Zr8SiGe3 (P422)

This crystal was built from Zr2Si (I4/mcm) by replacing 75% of the Si by Ge in an ordered pattern.

Method
The geometry is from r2SCAN (our DFT code, 500 eV cutoff) under symmetry constraints. Values from PBEsol (our DFT code), the machine-learned potential MACE-MPA-0 and TM (VASP) follow a separate relaxation.

Computing times, on virtual CPUs of a shared AMD EPYC server
Method | k-points | One run
r2SCAN (our DFT code) | 6×5×5 | 85 s on 1 CPU
PBEsol (our DFT code) | 6×5×5 | 45 s on 1 CPU
TM (VASP) | 6×5×5 | not given
MACE-MPA-0 | n/a | under 1 s on 1 CPU
One run is the wall time to compute the 12-atom cell from scratch, at fixed geometry with those k-points, plus any analysis of its bands, orbitals and charges, which differs between methods.

TM is Tao and Mo's meta-GGA, which comes from an expansion of the density matrix. The density of states is a broadened average over interpolated bands, and can be 20% or more from the value at the Fermi level itself.

Structure
The crystal is tetragonal (P422). Its primitive cell in extended XYZ format, in Å:
12
Lattice="0 0 -5.3716 0 6.6645 0 6.6645 0 0" pbc="T T T"
Ge 0 0 -1.343
Ge 0 0 -4.029
Ge 3.332 3.332 -1.343
Si 3.332 3.332 -4.029
Zr 4.366 1.049 -5.359
Zr 1.049 4.366 -2.699
Zr 5.615 2.298 -2.699
Zr 2.298 5.615 -5.359
Zr 2.298 1.049 -2.699
Zr 5.615 4.366 -5.359
Zr 1.049 2.298 -5.359
Zr 4.366 5.615 -2.699

Properties
Formation energy (eV/atom): r2SCAN gives −0.822, PBEsol gives −0.820, MACE-MPA-0 gives −0.745, TM gives −0.884
Volume per atom (Å³): r2SCAN gives 19.88, PBEsol gives 19.29, MACE-MPA-0 gives 19.95, TM gives 19.56
Bulk modulus (GPa): PBEsol gives 130, MACE-MPA-0 gives 116
Density of states within 0.4 eV of E_F (states/eV per atom): r2SCAN gives 0.49, PBEsol gives 0.57, TM gives 0.56
Shear modulus (GPa): PBEsol gives 89, MACE-MPA-0 gives 75
Debye temperature from elasticity (K): PBEsol gives 437, MACE-MPA-0 gives 405

It has no band gap in r2SCAN, and the states at the Fermi level are mainly Zr d.

Stability
At 0 K, r2SCAN finds no imaginary vibration at the zone centre.